Relaxed structures: Zn6S5Se

The amount of Cl in Zn6S5Se was varied, by putting it in place of one S atom (site 1 of 5) in cells of 48 and 12 atoms. In each cell the atoms and the lattice relaxed.

Cl substituting for S (site 1 of 5) in Zn6S5Se (P3m1), 5% Cl, relaxed in PBE (VASP):
{"group": "P3m1", "cell": {"a": 7.817, "c": 19.123}, "sites": [["Cl", "1a", 0, 0, 0.0393], ["S", "1a", 0, 0, 0.7104], ["S", "1b", "1/3", "2/3", 0.204], ["S", "1b", "1/3", "2/3", 0.5459], ["S", "1c", "2/3", "1/3", 0.8732], ["S", "3d", 0, 0.5, 0.7094], ["S", "3d", 0.167, 0.334, 0.8735], ["S", "3d", 0.3329, 0.1665, 0.5461], ["S", "3d", 0.3371, 0.1685, 0.2041], ["S", "3d", 0.5013, 0.0026, 0.0398], ["Se", "1c", "2/3", "1/3", 0.3769], ["Se", "3d", 0.1666, 0.3332, 0.3758], ["Zn", "1a", 0, 0, 0.1799], ["Zn", "1a", 0, 0, 0.8334], ["Zn", "1b", "1/3", "2/3", 0.3279], ["Zn", "1b", "1/3", "2/3", 0.6695], ["Zn", "1c", "2/3", "1/3", 0.5076], ["Zn", "1c", "2/3", "1/3", 0.9959], ["Zn", "3d", 0.0027, 0.5013, 0.1647], ["Zn", "3d", 0.1667, 0.3334, 0.5067], ["Zn", "3d", 0.179, 0.358, 0.9951], ["Zn", "3d", 0.3329, 0.1665, 0.6697], ["Zn", "3d", 0.3348, 0.1674, 0.3283], ["Zn", "3d", 0.5004, 0.0008, 0.8322]]}

Cl substituting for S (site 1 of 5) in Zn6S5Se (P3m1), 20% Cl, relaxed in PBE (VASP):
12
Lattice="3.894 0 0 -1.947 -3.3723 0 0 0 -20.0223" pbc="T T T"
Zn 0 0 -19.637
S 0 0 -17.154
Zn 1.947 -1.124 -16.392
S 1.947 -1.124 -14.016
Zn 0 -2.248 -13.266
S 0 -2.248 -10.89
Zn 0 0 -10.143
Se 0 0 -7.643
Zn 0 -2.248 -6.723
S 0 -2.248 -4.358
Zn 1.947 -1.124 -3.643
Cl 1.947 -1.124 -1.274
